Relaxed structures: Sc4Zr2In2ON

In Sc4Zr2In2ON, every In atom was replaced by Al, Cr or Bi. Each began in the structure of Sc4Zr2In2ON, and the atoms and the lattice relaxed within its symmetry.

Sc4Zr2In2ON (I4/mmm), relaxed in PBEsol (our DFT code):
{"group": "I4/mmm", "cell": {"a": 6.216, "c": 8.94}, "sites": [["In", "4d", 0, 0.5, 0.25], ["N", "2a", 0, 0, 0], ["O", "2b", 0, 0, 0.5], ["Sc", "8h", 0.2489, 0.2489, 0], ["Zr", "4e", 0, 0, 0.2462]]}

Sc4Zr2In2ON (I4/mmm), relaxed in optB86b-vdW (VASP):
{"group": "I4/mmm", "cell": {"a": 6.252, "c": 8.989}, "sites": [["In", "4d", 0, 0.5, 0.25], ["N", "2a", 0, 0, 0], ["O", "2b", 0, 0, 0.5], ["Sc", "8h", 0.2489, 0.2489, 0], ["Zr", "4e", 0, 0, 0.2461]]}

Sc4Zr2In2ON (I4/mmm), relaxed in rMS-RPBEl (VASP):
{"group": "I4/mmm", "cell": {"a": 6.311, "c": 9.075}, "sites": [["In", "4d", 0, 0.5, 0.25], ["N", "2a", 0, 0, 0], ["O", "2b", 0, 0, 0.5], ["Sc", "8h", 0.249, 0.249, 0], ["Zr", "4e", 0, 0, 0.245]]}

Sc4Zr2Al2ON (I4/mmm), relaxed in r2SCAN (our DFT code):
{"group": "I4/mmm", "cell": {"a": 6.135, "c": 9.051}, "sites": [["Al", "4d", 0, 0.5, 0.25], ["N", "2a", 0, 0, 0], ["O", "2b", 0, 0, 0.5], ["Sc", "8h", 0.2493, 0.2493, 0], ["Zr", "4e", 0, 0, 0.2459]]}

Sc4Zr2Al2ON (I4/mmm), relaxed in HSE06 (our DFT code):
{"group": "I4/mmm", "cell": {"a": 6.116, "c": 9.061}, "sites": [["Al", "4d", 0, 0.5, 0.25], ["N", "2a", 0, 0, 0], ["O", "2b", 0, 0, 0.5], ["Sc", "8h", 0.249, 0.249, 0], ["Zr", "4e", 0, 0, 0.2455]]}

Sc4Zr2Cr2ON (I4/mmm), spin-polarized, unstable to distortion according to a learned potential, relaxed in r2SCAN (our DFT code) (doubtful):
{"group": "I4/mmm", "cell": {"a": 6.192, "c": 9.131}, "sites": [["Cr", "4d", 0, 0.5, 0.25], ["N", "2a", 0, 0, 0], ["O", "2b", 0, 0, 0.5], ["Sc", "8h", 0.2486, 0.2486, 0], ["Zr", "4e", 0, 0, 0.2435]]}

Sc4Zr2Cr2ON (I4/mmm), spin-polarized, unstable to distortion according to a learned potential, relaxed in HSE06 (our DFT code) (doubtful):
{"group": "I4/mmm", "cell": {"a": 6.229, "c": 9.083}, "sites": [["Cr", "4d", 0, 0.5, 0.25], ["N", "2a", 0, 0, 0], ["O", "2b", 0, 0, 0.5], ["Sc", "8h", 0.248, 0.248, 0], ["Zr", "4e", 0, 0, 0.2417]]}

Sc4Zr2Bi2ON (I4/mmm), unstable to distortion according to a learned potential, relaxed in optB86b-vdW (VASP):
{"group": "I4/mmm", "cell": {"a": 6.189, "c": 9.478}, "sites": [["Bi", "4d", 0, 0.5, 0.25], ["N", "2a", 0, 0, 0], ["O", "2b", 0, 0, 0.5], ["Sc", "8h", 0.2489, 0.2489, 0], ["Zr", "4e", 0, 0, 0.2464]]}

Sc4Zr2Bi2ON (I4/mmm), unstable to distortion according to a learned potential, relaxed in r2SCAN (our DFT code):
{"group": "I4/mmm", "cell": {"a": 6.163, "c": 9.661}, "sites": [["Bi", "4d", 0, 0.5, 0.25], ["N", "2a", 0, 0, 0], ["O", "2b", 0, 0, 0.5], ["Sc", "8h", 0.2486, 0.2486, 0], ["Zr", "4e", 0, 0, 0.2465]]}

Sc4Zr2Bi2ON (I4/mmm), unstable to distortion according to a learned potential, relaxed in rMS-RPBEl (VASP):
{"group": "I4/mmm", "cell": {"a": 6.228, "c": 9.639}, "sites": [["Bi", "4d", 0, 0.5, 0.25], ["N", "2a", 0, 0, 0], ["O", "2b", 0, 0, 0.5], ["Sc", "8h", 0.2487, 0.2487, 0], ["Zr", "4e", 0, 0, 0.2459]]}

Sc4Zr2Bi2ON (I4/mmm), unstable to distortion according to a learned potential, relaxed in HSE06 (our DFT code):
{"group": "I4/mmm", "cell": {"a": 6.108, "c": 9.79}, "sites": [["Bi", "4d", 0, 0.5, 0.25], ["N", "2a", 0, 0, 0], ["O", "2b", 0, 0, 0.5], ["Sc", "8h", 0.2483, 0.2483, 0], ["Zr", "4e", 0, 0, 0.2468]]}

Sc4Zr2Bi2ON (I4/mmm), unstable to distortion according to a learned potential, relaxed in LDA (CP2K):
{"group": "I4/mmm", "cell": {"a": 6.115, "c": 9.228}, "sites": [["Bi", "4d", 0, 0.5, 0.25], ["N", "2a", 0, 0, 0], ["O", "2b", 0, 0, 0.5], ["Sc", "8h", 0.2493, 0.2493, 0], ["Zr", "4e", 0, 0, 0.2466]]}

Sc4Zr2Al2ON (I4/mmm), held on the lattice of Sc4Zr2In2ON, relaxed in PBEsol (our DFT code):
{"group": "I4/mmm", "cell": {"a": 6.216, "c": 8.941}, "sites": [["Al", "4d", 0, 0.5, 0.25], ["N", "2a", 0, 0, 0], ["O", "2b", 0, 0, 0.5], ["Sc", "8h", 0.2489, 0.2489, 0], ["Zr", "4e", 0, 0, 0.2464]]}

Sc4Zr2Al2ON (I4/mmm), held on the lattice of Sc4Zr2In2ON, relaxed in r2SCAN (our DFT code):
{"group": "I4/mmm", "cell": {"a": 6.263, "c": 9.055}, "sites": [["Al", "4d", 0, 0.5, 0.25], ["N", "2a", 0, 0, 0], ["O", "2b", 0, 0, 0.5], ["Sc", "8h", 0.2489, 0.2489, 0], ["Zr", "4e", 0, 0, 0.2456]]}

Sc4Zr2Al2ON (I4/mmm), held on the lattice of Sc4Zr2In2ON, relaxed in HSE06 (our DFT code):
{"group": "I4/mmm", "cell": {"a": 6.245, "c": 9.059}, "sites": [["Al", "4d", 0, 0.5, 0.25], ["N", "2a", 0, 0, 0], ["O", "2b", 0, 0, 0.5], ["Sc", "8h", 0.2486, 0.2486, 0], ["Zr", "4e", 0, 0, 0.2451]]}
